Crystal record: WTiMo2Se8 (Imm2)

WTiMo2Se8 was modelled from WTiMo2Te8 (Imm2; itself made from MoTe2 by substitution) by replacing Te by Se.

We optimised the atoms and lattice with plane-wave r2SCAN+rVV10 in VASP, keeping the symmetry. For comparison we relaxed it with rev-vdW-DF2 (VASP).

Computing times, on virtual CPUs of a shared Intel Xeon server
Method | k-points | One run
r2SCAN+rVV10 (VASP) | 10×10×10 | 3.6 min on 16 CPUs
rev-vdW-DF2 (VASP) | 10×10×10 | 3 min on 12 CPUs
One run is the wall time to compute the 12-atom cell from scratch, at fixed geometry with those k-points, plus any analysis of its bands, orbitals and charges, which differs between methods.

The density of states is a broadened average over interpolated bands, and can be 20% or more from the value at the Fermi level itself.

Method | Formation energy (eV/atom) | Volume per atom (Å³) | Density of states within 0.4 eV of E_F (states/eV per atom)
r2SCAN+rVV10 | −0.785 | 21.03 | 0.29
rev-vdW-DF2 | −0.706 | 20.77 | 0.36

It has no band gap in r2SCAN+rVV10, and the states at the Fermi level are mainly W d, Se p and Ti d.

data_WTiMo2Se8
_symmetry_space_group_name_H-M 'Imm2'
_symmetry_Int_Tables_number 44
_cell_length_a 3.337
_cell_length_b 25.957
_cell_length_c 5.827
_cell_angle_alpha 90
_cell_angle_beta 90
_cell_angle_gamma 90
loop_
_atom_site_label
_atom_site_fract_x
_atom_site_fract_y
_atom_site_fract_z
Ti1 0 0.5 0.3148
Mo1 0 0.25 0.6667
Se1 0 0.3133 0.334
Se2 0 0.065 0.6677
Se3 0 0.1866 0.3338
Se4 0 0.438 0.668
W1 0 0 0.345